Relaxed structures: WInO4

Biaxial strain was applied to WInO4 in the (10-10) plane. Positive strain is tensile. Indices refer to the conventional cell of the ordered crystal (P-3m1). The atoms and the rest of the lattice relaxed, so that the only stress is the imposed one.

WInO4 (P-3m1), -1% biaxial strain in the (10-10) plane, relaxed in HSE06 (VASP):
{"group": "C2/m", "cell": {"a": 10.277, "b": 5.836, "c": 7.495, "beta": 90.14}, "sites": [["In", "2a", 0, 0, 0], ["In", "2c", 0, 0, 0.5], ["O", "4i", 0.1637, 0, 0.6763], ["O", "4i", 0.1656, 0.5, 0.0221], ["O", "8j", 0.0871, 0.2492, 0.3305], ["W", "4i", 0.1695, 0.5, 0.2537]]}

WInO4 (P-3m1), -1% biaxial strain in the (10-10) plane, relaxed in PBEsol (VASP):
{"group": "C2/m", "cell": {"a": 10.271, "b": 5.824, "c": 7.201, "beta": 90.17}, "sites": [["In", "2a", 0, 0, 0], ["In", "2c", 0, 0, 0.5], ["O", "4i", 0.163, 0, 0.6838], ["O", "4i", 0.1662, 0.5, 0.9986], ["O", "8j", 0.0859, 0.2472, 0.3212], ["W", "4i", 0.1694, 0.5, 0.2416]]}

WInO4 (P-3m1), -1% biaxial strain in the (10-10) plane, relaxed in r2SCAN (VASP):
{"group": "C2/m", "cell": {"a": 10.285, "b": 5.833, "c": 7.246, "beta": 90.14}, "sites": [["In", "2a", 0, 0, 0], ["In", "2c", 0, 0, 0.5], ["O", "4i", 0.1633, 0, 0.6822], ["O", "4i", 0.1662, 0.5, 0.0023], ["O", "8j", 0.0864, 0.248, 0.3234], ["W", "4i", 0.1695, 0.5, 0.2435]]}

WInO4 (P-3m1), -2% biaxial strain in the (10-10) plane, relaxed in HSE06 (VASP):
{"group": "C2/m", "cell": {"a": 10.345, "b": 5.777, "c": 7.42, "beta": 90.33}, "sites": [["In", "2a", 0, 0, 0], ["In", "2c", 0, 0, 0.5], ["O", "4i", 0.1622, 0, 0.6799], ["O", "4i", 0.1653, 0.5, 0.017], ["O", "8j", 0.0893, 0.2482, 0.3297], ["W", "4i", 0.1715, 0.5, 0.2509]]}

WInO4 (P-3m1), -2% biaxial strain in the (10-10) plane, relaxed in PBEsol (VASP):
{"group": "C2/m", "cell": {"a": 10.352, "b": 5.765, "c": 7.129, "beta": 90.25}, "sites": [["In", "2a", 0, 0, 0], ["In", "2c", 0, 0, 0.5], ["O", "4i", 0.1613, 0, 0.6868], ["O", "4i", 0.1668, 0.5, 0.9937], ["O", "8j", 0.0884, 0.2463, 0.3206], ["W", "4i", 0.1718, 0.5, 0.2392]]}

WInO4 (P-3m1), -2% biaxial strain in the (10-10) plane, relaxed in r2SCAN (VASP):
{"group": "C2/m", "cell": {"a": 10.364, "b": 5.774, "c": 7.173, "beta": 90.21}, "sites": [["In", "2a", 0, 0, 0], ["In", "2c", 0, 0, 0.5], ["O", "4i", 0.1618, 0, 0.6848], ["O", "4i", 0.167, 0.5, 0.9973], ["O", "8j", 0.0886, 0.2471, 0.3225], ["W", "4i", 0.1718, 0.5, 0.241]]}

WInO4 (P-3m1), -3% biaxial strain in the (10-10) plane, relaxed in HSE06 (VASP):
{"group": "C2/m", "cell": {"a": 10.414, "b": 5.718, "c": 7.344, "beta": 90.43}, "sites": [["In", "2a", 0, 0, 0], ["In", "2c", 0, 0, 0.5], ["O", "4i", 0.1602, 0, 0.684], ["O", "4i", 0.1653, 0.5, 0.0121], ["O", "8j", 0.092, 0.2472, 0.3296], ["W", "4i", 0.1739, 0.5, 0.2483]]}

WInO4 (P-3m1), -3% biaxial strain in the (10-10) plane, relaxed in PBEsol (VASP):
{"group": "C2/m", "cell": {"a": 10.438, "b": 5.706, "c": 7.056, "beta": 90.22}, "sites": [["In", "2a", 0, 0, 0], ["In", "2c", 0, 0, 0.5], ["O", "4i", 0.1599, 0, 0.6888], ["O", "4i", 0.1684, 0.5, 0.9889], ["O", "8j", 0.0906, 0.2456, 0.3198], ["W", "4i", 0.1744, 0.5, 0.2369]]}

WInO4 (P-3m1), -3% biaxial strain in the (10-10) plane, relaxed in r2SCAN (VASP):
{"group": "C2/m", "cell": {"a": 10.446, "b": 5.715, "c": 7.099, "beta": 90.2}, "sites": [["In", "2a", 0, 0, 0], ["In", "2c", 0, 0, 0.5], ["O", "4i", 0.1604, 0, 0.6872], ["O", "4i", 0.1683, 0.5, 0.9923], ["O", "8j", 0.0908, 0.2463, 0.3217], ["W", "4i", 0.1743, 0.5, 0.2385]]}

WInO4 (P-3m1), -3% biaxial strain in the (10-10) plane, other dimensions held, relaxed in HSE06 (VASP):
{"group": "C2/m", "cell": {"a": 10.21, "b": 5.718, "c": 7.344, "beta": 90.0}, "sites": [["In", "2a", 0, 0, 0], ["In", "2c", 0, 0, 0.5], ["O", "4i", 0.1606, 0, 0.6841], ["O", "4i", 0.1669, 0.5, 0.0072], ["O", "8j", 0.0891, 0.2469, 0.3253], ["W", "4i", 0.1721, 0.5, 0.2438]]}

WInO4 (P-3m1), -3% biaxial strain in the (10-10) plane, other dimensions held, relaxed in PBEsol (VASP):
{"group": "C2/m", "cell": {"a": 10.189, "b": 5.706, "c": 7.056, "beta": 90.0}, "sites": [["In", "2a", 0, 0, 0], ["In", "2c", 0, 0, 0.5], ["O", "4i", 0.1609, 0, 0.6891], ["O", "4i", 0.1685, 0.5, 0.9832], ["O", "8j", 0.0869, 0.2452, 0.3153], ["W", "4i", 0.1715, 0.5, 0.2316]]}

WInO4 (P-3m1), -3% biaxial strain in the (10-10) plane, other dimensions held, relaxed in r2SCAN (VASP):
{"group": "C2/m", "cell": {"a": 10.205, "b": 5.715, "c": 7.099, "beta": 90.0}, "sites": [["In", "2a", 0, 0, 0], ["In", "2c", 0, 0, 0.5], ["O", "4i", 0.1611, 0, 0.6878], ["O", "4i", 0.1682, 0.5, 0.9869], ["O", "8j", 0.0875, 0.246, 0.3176], ["W", "4i", 0.1716, 0.5, 0.2336]]}
